Relaxed structures: In2NP

In In2NP, every P atom was replaced by As or Sb. Each began in the structure of In2NP, and the atoms and the lattice relaxed within its symmetry.

In2NP (Pmc21), relaxed in PBEsol+D3(BJ) (VASP):
{"group": "Pmc2_1", "cell": {"a": 3.8, "b": 6.586, "c": 6.221}, "sites": [["In", "2a", 0, 0.3643, 0.9662], ["In", "2b", 0.5, 0.1968, 0.5288], ["N", "2a", 0, 0.3416, 0.6201], ["P", "2b", 0.5, 0.174, 0.1249]]}

In2NP (Pmc21), relaxed in r2SCAN-L (VASP):
{"group": "Pmc2_1", "cell": {"a": 3.856, "b": 6.68, "c": 6.308}, "sites": [["In", "2a", 0, 0.3643, 0.9668], ["In", "2b", 0.5, 0.1967, 0.5282], ["N", "2a", 0, 0.3419, 0.6206], ["P", "2b", 0.5, 0.1746, 0.1244]]}

In2NP (Pmc21), relaxed in WC (SIESTA):
{"group": "Pmc2_1", "cell": {"a": 3.852, "b": 6.685, "c": 6.309}, "sites": [["In", "2a", 0, 0.364, 0.9673], ["In", "2b", 0.5, 0.1972, 0.5275], ["N", "2a", 0, 0.3422, 0.6209], ["P", "2b", 0.5, 0.1736, 0.1242]]}

In2NAs (Pmc21), relaxed in r2SCAN (our DFT code):
{"group": "Pmc2_1", "cell": {"a": 3.907, "b": 6.791, "c": 6.397}, "sites": [["As", "2b", 0.5, 0.1745, 0.1245], ["In", "2a", 0, 0.3708, 0.9606], ["In", "2b", 0.5, 0.2043, 0.5343], ["N", "2a", 0, 0.345, 0.6205]]}

In2NAs (Pmc21), relaxed in r2SCAN-L (VASP):
{"group": "Pmc2_1", "cell": {"a": 3.92, "b": 6.819, "c": 6.426}, "sites": [["As", "2b", 0.5, 0.1744, 0.125], ["In", "2a", 0, 0.3704, 0.96], ["In", "2b", 0.5, 0.2044, 0.5347], ["N", "2a", 0, 0.3454, 0.6203]]}

In2NAs (Pmc21), relaxed in WC (SIESTA):
{"group": "Pmc2_1", "cell": {"a": 3.912, "b": 6.824, "c": 6.422}, "sites": [["As", "2b", 0.5, 0.1736, 0.1246], ["In", "2a", 0, 0.3711, 0.9608], ["In", "2b", 0.5, 0.2045, 0.5339], ["N", "2a", 0, 0.3451, 0.6207]]}

In2NSb (Pmc21), relaxed in PBEsol (our DFT code):
{"group": "Pmc2_1", "cell": {"a": 3.926, "b": 7.203, "c": 6.639}, "sites": [["In", "2a", 0, 0.3878, 0.9464], ["In", "2b", 0.5, 0.2237, 0.5471], ["N", "2a", 0, 0.3566, 0.621], ["Sb", "2b", 0.5, 0.1659, 0.1255]]}

In2NSb (Pmc21), relaxed in PBEsol+D3(BJ) (VASP):
{"group": "Pmc2_1", "cell": {"a": 3.886, "b": 7.12, "c": 6.594}, "sites": [["In", "2a", 0, 0.3879, 0.9453], ["In", "2b", 0.5, 0.222, 0.5475], ["N", "2a", 0, 0.3555, 0.6204], ["Sb", "2b", 0.5, 0.1663, 0.1268]]}

In2NSb (Pmc21), relaxed in r2SCAN-L (VASP):
{"group": "Pmc2_1", "cell": {"a": 4.011, "b": 7.19, "c": 6.679}, "sites": [["In", "2a", 0, 0.3861, 0.9472], ["In", "2b", 0.5, 0.2225, 0.5467], ["N", "2a", 0, 0.3546, 0.6207], ["Sb", "2b", 0.5, 0.1699, 0.1253]]}

In2NSb (Pmc21), relaxed in WC (SIESTA):
{"group": "Pmc2_1", "cell": {"a": 3.959, "b": 7.246, "c": 6.679}, "sites": [["In", "2a", 0, 0.3873, 0.9475], ["In", "2b", 0.5, 0.2228, 0.546], ["N", "2a", 0, 0.3559, 0.6213], ["Sb", "2b", 0.5, 0.1664, 0.1252]]}

In2NAs (Pmc21), held on the lattice of In2NP, relaxed in r2SCAN (our DFT code):
{"group": "Pmc2_1", "cell": {"a": 3.844, "b": 6.671, "c": 6.291}, "sites": [["As", "2b", 0.5, 0.1755, 0.1256], ["In", "2a", 0, 0.3714, 0.9596], ["In", "2b", 0.5, 0.2024, 0.5354], ["N", "2a", 0, 0.3429, 0.6193]]}

In2NAs (Pmc21), held on the lattice of In2NP, relaxed in PBEsol (our DFT code):
{"group": "Pmc2_1", "cell": {"a": 3.828, "b": 6.648, "c": 6.266}, "sites": [["As", "2b", 0.5, 0.1742, 0.1257], ["In", "2a", 0, 0.3711, 0.9593], ["In", "2b", 0.5, 0.2038, 0.5358], ["N", "2a", 0, 0.3434, 0.6191]]}

In2NAs (Pmc21), held on the lattice of In2NP, relaxed in r2SCAN-L (VASP):
{"group": "Pmc2_1", "cell": {"a": 3.854, "b": 6.684, "c": 6.309}, "sites": [["As", "2b", 0.5, 0.1771, 0.126], ["In", "2a", 0, 0.3728, 0.9589], ["In", "2b", 0.5, 0.2008, 0.536], ["N", "2a", 0, 0.3416, 0.6191]]}

In2NAs (Pmc21), held on the lattice of In2NP, relaxed in WC (SIESTA):
{"group": "Pmc2_1", "cell": {"a": 3.85, "b": 6.689, "c": 6.309}, "sites": [["As", "2b", 0.5, 0.1749, 0.1258], ["In", "2a", 0, 0.3716, 0.9596], ["In", "2b", 0.5, 0.2026, 0.5352], ["N", "2a", 0, 0.3427, 0.6194]]}
